Relaxed structures: Hf2Pt2S7Se

One point defect at a time was put into Hf2Pt2S7Se: S vacancy (site 3 of 7); Hf interstitial. The perfect cell has 24 atoms. Its lattice was held, and the atoms relaxed.

Hf2Pt2S7Se (P1), relaxed in r2SCAN+D3(BJ) (VASP):
24
Lattice="5.9414 -3.5933 0.0153 -5.9414 -3.5933 -0.0153 -2.4681 1.7967 -11.6891" pbc="T T T"
Hf -8.314 -1.795 -11.645
Hf -2.373 -1.795 -11.63
S -4.695 -1.796 -10.43
S 1.247 -1.796 -10.415
S -1.551 -3.592 -10.101
S -1.551 0.001 -10.101
Se -3.671 -3.595 -7.359
S -0.546 -5.392 -7.314
Se 2.27 -3.595 -7.344
S -0.546 -1.798 -7.314
Pt 0.226 -3.595 -5.881
Pt 0.226 -0.002 -5.881
Hf -2.439 -5.389 -5.758
Hf -2.439 -1.796 -5.758
S -4.778 -1.799 -4.612
S 1.163 -1.799 -4.597
S -1.652 -3.593 -4.257
S -1.652 0 -4.257
S -3.927 -3.592 -1.494
S 2.014 -3.592 -1.479
S -1.117 -5.389 -1.305
S -1.117 -1.796 -1.305
Pt 2.804 -5.389 -0.015
Pt 2.804 -1.796 -0.015

Hf2Pt2S7Se (P1), relaxed in PBE+D3(BJ) (VASP):
24
Lattice="5.8915 -3.5888 0.0017 -5.8915 -3.5888 -0.0017 -2.4215 1.7944 -11.3675" pbc="T T T"
Hf -8.183 -1.793 -11.295
Hf -2.292 -1.793 -11.293
S -4.629 -1.793 -10.106
S 1.262 -1.793 -10.104
S -1.527 -3.588 -9.732
S -1.527 0.001 -9.732
S -0.521 -5.385 -7.187
Se -3.626 -3.59 -7.216
Se 2.266 -3.59 -7.215
S -0.521 -1.797 -7.187
Pt 0.216 -3.591 -5.731
Pt 0.216 -0.002 -5.731
Hf -2.383 -5.382 -5.599
Hf -2.383 -1.793 -5.599
S -4.725 -1.797 -4.447
S 1.166 -1.797 -4.446
S -1.637 -3.588 -4.073
S -1.637 0.001 -4.073
S -3.899 -3.588 -1.518
S 1.993 -3.588 -1.517
S -1.102 -5.382 -1.284
S -1.102 -1.794 -1.284
Pt 2.758 -5.382 -0.022
Pt 2.758 -1.793 -0.022

A neutral S vacancy (site 3 of 7) in Hf2Pt2S7Se (P1), 24-atom cell, relaxed in r2SCAN+D3(BJ) (VASP):
23
Lattice="5.9414 -3.5933 0.0153 -5.9414 -3.5933 -0.0153 -2.4681 1.7967 -11.6891" pbc="T T T"
S -4.586 -1.8 -10.505
S 1.359 -1.793 -10.491
S -1.442 -3.596 -10.178
S -1.402 0.006 -10.195
Se -3.509 0 -7.807
Se -3.785 -3.596 -7.486
S -0.667 -5.293 -6.829
S -0.666 -1.896 -6.829
Hf 2.908 -1.952 -5.965
Hf -3.033 -1.644 -5.983
Pt -5.681 -3.595 -5.687
Pt 0.339 -3.595 -5.563
S -1.793 -0.001 -4.469
S -4.801 -1.812 -4.271
S 1.138 -1.784 -4.254
S -3.792 -3.592 -1.563
S 2.137 -3.593 -1.546
S -0.982 -5.383 -1.424
S -1.015 -1.801 -1.401
Pt 2.915 -5.39 -0.088
Pt 2.933 -1.795 -0.112
Hf -5.741 -3.588 -0.05
Hf 0.206 -3.594 -0.019

A neutral S vacancy (site 3 of 7) in Hf2Pt2S7Se (P1), 24-atom cell, relaxed in PBE+D3(BJ) (VASP):
23
Lattice="5.8915 -3.5888 0.0017 -5.8915 -3.5888 -0.0017 -2.4215 1.7944 -11.3675" pbc="T T T"
S -4.543 -1.799 -10.18
S 1.352 -1.789 -10.18
S -1.426 -3.593 -9.811
S -1.397 0.006 -9.817
Se -3.487 0 -7.636
Se -3.689 -3.591 -7.373
S -0.627 -5.306 -6.694
S -0.627 -1.873 -6.694
Hf 2.901 -1.933 -5.797
Hf -2.989 -1.658 -5.802
Pt -5.564 -3.59 -5.525
Pt 0.358 -3.59 -5.424
S -1.73 -0.001 -4.313
S -4.743 -1.792 -4.077
S 1.145 -1.798 -4.072
S -3.775 -3.588 -1.587
S 2.103 -3.589 -1.582
S -0.981 -5.375 -1.409
S -1.016 -1.801 -1.39
Pt 2.853 -5.384 -0.097
Pt 2.864 -1.793 -0.122
Hf -5.674 -3.586 -0.021
Hf 0.224 -3.588 -0.002

A neutral Hf interstitial in Hf2Pt2S7Se (P1), 24-atom cell, relaxed in r2SCAN+D3(BJ) (VASP):
25
Lattice="5.9414 -3.5933 0.0153 -5.9414 -3.5933 -0.0153 -2.4681 1.7967 -11.6891" pbc="T T T"
Pt 0.364 -3.593 -11.669
Hf -8.32 -1.807 -11.653
Pt 0.357 0 -11.68
Hf -2.379 -1.787 -11.643
S -4.674 -1.8 -10.396
S 1.275 -1.795 -10.375
S -1.563 -0.003 -10.158
S -1.522 -3.591 -10.084
Pt -0.692 -3.595 -7.472
S -6.61 -2.253 -7.502
S -0.666 -1.343 -7.485
Se -3.657 -3.592 -7.256
Se 2.227 -3.594 -7.27
Hf -2.359 -5.371 -5.787
Hf -2.359 -1.813 -5.786
Pt -5.692 -3.593 -5.737
Hf 0.62 -3.592 -5.223
S -4.555 -2.041 -4.276
S 1.388 -1.552 -4.258
S -1.604 -3.594 -4.157
S -1.757 0.001 -4.197
S -3.884 -3.588 -1.443
S 2.043 -3.598 -1.445
S -1.102 -5.393 -1.295
S -1.11 -1.795 -1.318

A neutral Hf interstitial in Hf2Pt2S7Se (P1), 24-atom cell, relaxed in PBE+D3(BJ) (VASP):
25
Lattice="5.8915 -3.5888 0.0017 -5.8915 -3.5888 -0.0017 -2.4215 1.7944 -11.3675" pbc="T T T"
Hf -8.211 -1.806 -11.331
Hf -2.328 -1.779 -11.332
S -4.638 -1.797 -10.092
S 1.267 -1.795 -10.085
S -1.519 -3.585 -9.759
S -1.586 -0.002 -9.816
Pt -0.657 -3.59 -7.334
S -6.497 -2.263 -7.317
S -0.604 -1.327 -7.314
Se -3.59 -3.587 -7.091
Se 2.237 -3.59 -7.147
Hf -2.291 -5.369 -5.609
Hf -2.29 -1.806 -5.607
Pt -5.629 -3.588 -5.514
Hf 0.672 -3.589 -5.054
S -4.469 -2.046 -4.076
S 1.422 -1.543 -4.074
S -1.549 -3.591 -3.981
S -1.757 0.002 -3.993
S -3.865 -3.586 -1.482
S 1.996 -3.594 -1.502
S -1.126 -5.387 -1.283
S -1.119 -1.79 -1.328
Pt 2.764 -5.382 -0.013
Pt 2.741 -1.797 -0.008
